Relaxed structures: In4Ga3Te6Se

One point defect at a time was put into In4Ga3Te6Se: Te-on-Ga antisite (site 1 of 2); Se-on-In antisite (next to 1 Se and 5 Te); Te vacancy (next to 2 Ga and 4 In). The perfect cell has 28 atoms. Its lattice was held, and the atoms relaxed.

In4Ga3Te6Se (P-1), relaxed in r2SCAN:
{"group": "P-1", "cell": {"a": 4.307, "b": 9.478, "c": 10.43, "alpha": 111.56, "beta": 90.0, "gamma": 103.13}, "sites": [["Ga", "1a", 0, 0, 0], ["Ga", "2i", 0.2829, 0.5662, 0.8631], ["In", "2i", 0.139, 0.2786, 0.4307], ["In", "2i", 0.4317, 0.8633, 0.2887], ["Se", "1b", 0, 0, 0.5], ["Te", "2i", 0.1445, 0.2884, 0.9342], ["Te", "2i", 0.2857, 0.5718, 0.3545], ["Te", "2i", 0.4288, 0.8558, 0.7903]]}

In4Ga3Te6Se (P-1), relaxed in PBEsol:
{"group": "P-1", "cell": {"a": 4.257, "b": 9.377, "c": 10.296, "alpha": 111.66, "beta": 90.0, "gamma": 103.12}, "sites": [["Ga", "1a", 0, 0, 0], ["Ga", "2i", 0.2825, 0.5656, 0.8624], ["In", "2i", 0.1392, 0.2787, 0.4311], ["In", "2i", 0.4324, 0.8653, 0.2899], ["Se", "1b", 0, 0, 0.5], ["Te", "2i", 0.1446, 0.2887, 0.936], ["Te", "2i", 0.2841, 0.569, 0.3504], ["Te", "2i", 0.4275, 0.8539, 0.7941]]}

A neutral Te-on-Ga antisite (site 1 of 2) in In4Ga3Te6Se (P-1), 28-atom cell, relaxed in r2SCAN:
{"group": "P-1", "cell": {"a": 8.614, "b": 9.478, "c": 11.224, "alpha": 114.57, "beta": 101.06, "gamma": 103.13}, "sites": [["Ga", "1d", 0.5, 0, 0], ["Ga", "2i", 0.2131, 0.708, 0.1373], ["Ga", "2i", 0.2926, 0.2994, 0.8644], ["In", "2i", 0.0724, 0.5741, 0.7097], ["In", "2i", 0.1439, 0.1519, 0.4308], ["In", "2i", 0.3498, 0.8426, 0.5604], ["In", "2i", 0.4295, 0.425, 0.2907], ["Se", "2i", 0.2437, 0.4958, 0.4971], ["Te", "1a", 0, 0, 0], ["Te", "2i", 0.0315, 0.7814, 0.3513], ["Te", "2i", 0.1108, 0.373, 0.0719], ["Te", "2i", 0.191, 0.9336, 0.783], ["Te", "2i", 0.3303, 0.0637, 0.2171], ["Te", "2i", 0.3959, 0.6481, 0.9339], ["Te", "2i", 0.4642, 0.2191, 0.6459]]}

A neutral Te-on-Ga antisite (site 1 of 2) in In4Ga3Te6Se (P-1), 28-atom cell, relaxed in PBEsol:
{"group": "P-1", "cell": {"a": 8.514, "b": 9.377, "c": 11.075, "alpha": 114.6, "beta": 101.08, "gamma": 103.12}, "sites": [["Ga", "1d", 0.5, 0, 0], ["Ga", "2i", 0.2135, 0.7093, 0.1386], ["Ga", "2i", 0.2924, 0.2997, 0.865], ["In", "2i", 0.0728, 0.5755, 0.7092], ["In", "2i", 0.1437, 0.1517, 0.431], ["In", "2i", 0.3488, 0.8416, 0.5582], ["In", "2i", 0.4305, 0.4255, 0.2921], ["Se", "2i", 0.2448, 0.4963, 0.4973], ["Te", "1a", 0, 0, 0], ["Te", "2i", 0.0294, 0.78, 0.3469], ["Te", "2i", 0.1099, 0.3713, 0.0703], ["Te", "2i", 0.1933, 0.9385, 0.7855], ["Te", "2i", 0.3299, 0.0615, 0.2152], ["Te", "2i", 0.3965, 0.649, 0.935], ["Te", "2i", 0.4645, 0.2193, 0.65]]}

A neutral Se-on-In antisite (next to 1 Se and 5 Te) in In4Ga3Te6Se (P-1), 28-atom cell, relaxed in r2SCAN:
28
Lattice="0 -8.6144 0 9.2303 -2.1536 -0.0235 5.3195 2.1536 9.6454" pbc="T T T"
Ga 9.233 -2.183 -0.01
Ga 9.26 -6.523 0.118
Te 6.325 -6.435 0.555
Te 6.301 -2.119 0.581
Ga 3.476 -6.476 1.283
Ga 3.444 -2.154 1.314
Te 9.718 -4.398 1.899
Te 9.704 -8.615 2.029
In 6.863 -8.678 2.819
In 6.845 -4.375 2.794
Te 3.866 -4.275 3.39
Te 4.031 0.04 3.38
In 10.114 -6.484 4.1
Se 10.297 -2.362 4.323
Se 7.286 -6.409 4.826
Se 7.095 -2.151 4.843
In 4.415 -6.432 5.508
In 4.46 -2.143 5.465
Te 10.646 -4.19 6.095
Te 10.668 -8.463 6.291
In 7.697 -0.043 6.812
In 7.685 -4.282 6.851
Te 4.791 -4.237 7.619
Te 4.787 0.033 7.579
Ga 11.053 -6.561 8.342
Ga 11.101 -2.126 8.297
Te 8.23 -6.436 8.971
Te 8.218 -2.121 8.965

A neutral Se-on-In antisite (next to 1 Se and 5 Te) in In4Ga3Te6Se (P-1), 28-atom cell, relaxed in PBEsol:
28
Lattice="0 -8.5142 0 9.1326 -2.1285 -0.0274 5.2588 2.1285 9.5118" pbc="T T T"
Ga 0.015 -0.014 0.009
Ga 9.162 -6.377 0.107
Te 6.238 -6.396 0.555
Te 6.231 -2.097 0.551
Ga 3.429 -6.395 1.28
Ga 3.442 -2.127 1.297
Te 9.64 -8.54 1.996
Te 9.665 -4.251 1.975
In 6.762 -4.245 2.71
In 6.765 -8.535 2.754
Te 3.821 -4.261 3.329
Te 3.926 0.006 3.329
In 10.003 -6.39 4.077
Se 10.127 -2.159 4.092
Se 7.199 -6.361 4.747
Se 7.056 -2.146 4.775
In 4.389 -6.372 5.448
In 4.401 -2.142 5.409
Te 10.546 -8.515 6.133
Te 10.552 -4.226 6.105
In 7.615 -4.232 6.73
In 7.601 -0.02 6.708
Te 4.736 -4.229 7.596
Te 4.726 -0.024 7.568
Ga 10.937 -6.388 8.059
Ga 10.963 -2.122 8.172
Te 8.132 -6.399 8.878
Te 8.143 -2.11 8.881

A neutral Te vacancy (next to 2 Ga and 4 In) in In4Ga3Te6Se (P-1), 28-atom cell, relaxed in r2SCAN:
27
Lattice="0 -8.6144 0 9.2303 -2.1536 -0.0235 5.3195 2.1536 9.6454" pbc="T T T"
Ga 9.131 -2.187 0.009
Te 6.14 -6.427 0.57
Te 6.196 -2.165 0.694
Ga 3.298 -6.41 1.087
Ga 3.376 -2.187 1.299
Te 9.614 -8.598 2.002
Te 9.603 -4.332 2.152
In 6.729 -8.642 2.807
In 6.709 -4.268 2.869
Te 3.739 -4.295 3.376
Te 3.79 -0.03 3.394
In 9.996 -2.073 4.233
In 9.971 -6.565 4.278
Se 7.036 -6.303 4.768
Se 7.106 -2.265 4.778
In 4.359 -6.492 5.499
In 4.349 -2.148 5.471
Te 10.533 -4.302 6.317
In 10.668 -8.635 6.443
In 7.577 -4.298 6.846
Te 4.705 -4.263 7.683
Te 4.78 -0.072 7.684
Ga 11.243 -2.17 8.23
Ga 10.908 -6.442 8.308
Te 8.083 -6.459 9.022
Te 8.07 -2.128 9.006
Ga 5.319 -2.14 9.632

A neutral Te vacancy (next to 2 Ga and 4 In) in In4Ga3Te6Se (P-1), 28-atom cell, relaxed in PBEsol:
27
Lattice="0 -8.5142 0 9.1326 -2.1285 -0.0274 5.2588 2.1285 9.5118" pbc="T T T"
Ga 0.002 -4.232 0
Ga 9.03 -2.162 -0.003
Te 6.118 -6.368 0.579
Te 6.139 -2.124 0.667
Ga 3.273 -6.351 1.085
Ga 3.322 -2.153 1.286
Te 9.533 -8.506 1.933
Te 9.534 -4.274 2.072
In 6.674 -8.534 2.82
In 6.646 -4.227 2.829
Te 3.682 -4.258 3.287
Te 3.716 -0.011 3.297
In 9.866 -6.485 4.203
In 9.888 -2.041 4.175
Se 6.975 -6.263 4.711
Se 7.033 -2.225 4.726
In 4.282 -6.411 5.42
In 4.279 -2.121 5.382
Te 10.432 -4.252 6.23
In 10.485 -8.532 6.399
In 7.489 -4.253 6.755
Te 4.616 -4.225 7.583
Te 4.729 -0.049 7.572
Ga 10.82 -6.355 8.223
Ga 11.095 -2.16 8.167
Te 8.021 -2.077 8.846
Te 7.987 -6.42 8.867
